Relaxed structures: Zr3Mo3N4

One point defect at a time was put into Zr3Mo3N4: N vacancy (site 2 of 2); N interstitial; H interstitial. The perfect cell has 40 atoms. Its lattice was held, and the atoms relaxed.

Zr3Mo3N4 (R32), relaxed in PBEsol:
{"group": "R32", "cell": {"a": 5.258, "c": 15.589}, "sites": [["Mo", "9e", 0, 0.3241, 0.5], ["N", "6c", 0, 0, 0.0973], ["N", "6c", 0, 0, 0.4185], ["Zr", "9d", 0, 0.6728, 0]]}

A neutral N vacancy (site 2 of 2) in Zr3Mo3N4 (R32), 40-atom cell, relaxed in r2SCAN:
{"group": "R3", "cell": {"a": 10.598, "c": 15.685}, "sites": [["Mo", "9b", 0.0005, 0.8376, 0.5012], ["Mo", "9b", 0.0032, 0.8206, 0.8351], ["Mo", "9b", 0.0058, 0.3341, 0.8347], ["Mo", "9b", 0.1682, 0.1625, 0.1647], ["N", "3a", 0, 0, 0.0917], ["N", "3a", 0, 0, 0.4198], ["N", "3a", 0, 0, 0.5824], ["N", "9b", 0.0014, 0.5016, 0.9024], ["N", "9b", 0.0019, 0.4978, 0.0979], ["N", "9b", 0.1647, 0.3347, 0.7514], ["N", "9b", 0.1654, 0.8275, 0.9147], ["Zr", "9b", 0.0001, 0.6626, 0.0017], ["Zr", "9b", 0.0008, 0.1659, 0.9961], ["Zr", "9b", 0.0027, 0.1687, 0.3342], ["Zr", "9b", 0.1655, 0.4972, 0.3338]]}

A neutral N vacancy (site 2 of 2) in Zr3Mo3N4 (R32), 40-atom cell, relaxed in PBEsol:
{"group": "R3", "cell": {"a": 10.515, "c": 15.589}, "sites": [["Mo", "9b", 0.0003, 0.8379, 0.5008], ["Mo", "9b", 0.0037, 0.823, 0.8349], ["Mo", "9b", 0.0058, 0.3337, 0.8342], ["Mo", "9b", 0.1687, 0.1629, 0.1652], ["N", "3a", 0, 0, 0.0926], ["N", "3a", 0, 0, 0.4195], ["N", "3a", 0, 0, 0.5822], ["N", "9b", 0.001, 0.5013, 0.9026], ["N", "9b", 0.0014, 0.4981, 0.0976], ["N", "9b", 0.1652, 0.3342, 0.7518], ["N", "9b", 0.1653, 0.8289, 0.9147], ["Zr", "9b", 0.0003, 0.1654, 0.9971], ["Zr", "9b", 0.0028, 0.169, 0.3338], ["Zr", "9b", 0.0042, 0.6708, 0.3348], ["Zr", "9b", 0.1655, 0.4967, 0.3336]]}

A neutral N interstitial in Zr3Mo3N4 (R32), 40-atom cell, relaxed in r2SCAN:
{"group": "R3", "cell": {"a": 10.598, "c": 15.685}, "sites": [["Mo", "9b", 0, 0.3386, 0.0013], ["Mo", "9b", 0.005, 0.832, 0.3339], ["Mo", "9b", 0.1679, 0.6696, 0.6673], ["Mo", "9b", 0.1692, 0.1612, 0.6634], ["N", "3a", 0, 0, 0.0822], ["N", "3a", 0, 0, 0.4011], ["N", "3a", 0, 0, 0.5876], ["N", "3a", 0, 0, 0.7473], ["N", "3a", 0, 0, 0.9238], ["N", "9b", 0.0046, 0.5022, 0.4029], ["N", "9b", 0.1653, 0.8315, 0.2517], ["N", "9b", 0.1669, 0.8331, 0.9315], ["N", "9b", 0.1685, 0.337, 0.4155], ["Zr", "9b", 0.0006, 0.1663, 0.4978], ["Zr", "9b", 0.0007, 0.6647, 0.4998], ["Zr", "9b", 0.0055, 0.169, 0.8377], ["Zr", "9b", 0.167, 0.498, 0.833]]}

A neutral N interstitial in Zr3Mo3N4 (R32), 40-atom cell, relaxed in PBEsol:
{"group": "R3", "cell": {"a": 10.515, "c": 15.589}, "sites": [["Mo", "9b", 0.0005, 0.3389, 0.0011], ["Mo", "9b", 0.0054, 0.8323, 0.3337], ["Mo", "9b", 0.1671, 0.1646, 0.0008], ["Mo", "9b", 0.1688, 0.1609, 0.6643], ["N", "3a", 0, 0, 0.0819], ["N", "3a", 0, 0, 0.4016], ["N", "3a", 0, 0, 0.5879], ["N", "3a", 0, 0, 0.7471], ["N", "3a", 0, 0, 0.9233], ["N", "9b", 0.0036, 0.5014, 0.4031], ["N", "9b", 0.1656, 0.8313, 0.2519], ["N", "9b", 0.1666, 0.8331, 0.9311], ["N", "9b", 0.168, 0.336, 0.4153], ["Zr", "9b", 0.0004, 0.1658, 0.4979], ["Zr", "9b", 0.0005, 0.6642, 0.4999], ["Zr", "9b", 0.0051, 0.1691, 0.837], ["Zr", "9b", 0.1669, 0.4977, 0.8332]]}

A neutral H interstitial in Zr3Mo3N4 (R32), 40-atom cell, relaxed in r2SCAN:
{"group": "R3", "cell": {"a": 10.598, "c": 15.685}, "sites": [["H", "3a", 0, 0, 0.7494], ["Mo", "9b", 0.0001, 0.8374, 0.0005], ["Mo", "9b", 0.0011, 0.3382, 0], ["Mo", "9b", 0.0043, 0.8332, 0.3336], ["Mo", "9b", 0.1662, 0.6711, 0.3327], ["N", "3a", 0, 0, 0.0821], ["N", "3a", 0, 0, 0.4023], ["N", "3a", 0, 0, 0.5961], ["N", "3a", 0, 0, 0.9206], ["N", "9b", 0.0001, 0.5005, 0.5975], ["N", "9b", 0.0003, 0.4998, 0.4024], ["N", "9b", 0.0005, 0.5005, 0.9182], ["N", "9b", 0.167, 0.833, 0.4148], ["Zr", "9b", 0.0001, 0.6642, 0.5], ["Zr", "9b", 0.0001, 0.1643, 0.4997], ["Zr", "9b", 0.0032, 0.1689, 0.8337], ["Zr", "9b", 0.1667, 0.4972, 0.8333]]}

A neutral H interstitial in Zr3Mo3N4 (R32), 40-atom cell, relaxed in PBEsol:
{"group": "R3", "cell": {"a": 10.515, "c": 15.589}, "sites": [["H", "3a", 0, 0, 0.7488], ["Mo", "9b", 0.0001, 0.8377, 0.0005], ["Mo", "9b", 0.0012, 0.3385, 0], ["Mo", "9b", 0.0045, 0.8332, 0.3335], ["Mo", "9b", 0.1666, 0.6714, 0.3331], ["N", "3a", 0, 0, 0.082], ["N", "3a", 0, 0, 0.4025], ["N", "3a", 0, 0, 0.5959], ["N", "3a", 0, 0, 0.9204], ["N", "9b", 0.0001, 0.5006, 0.5972], ["N", "9b", 0.0001, 0.4997, 0.4026], ["N", "9b", 0.0003, 0.5004, 0.9184], ["N", "9b", 0.1669, 0.8331, 0.4148], ["Zr", "9b", 0.0001, 0.1639, 0.4998], ["Zr", "9b", 0.0029, 0.6695, 0.8333], ["Zr", "9b", 0.0033, 0.1692, 0.8335], ["Zr", "9b", 0.1667, 0.4969, 0.8333]]}
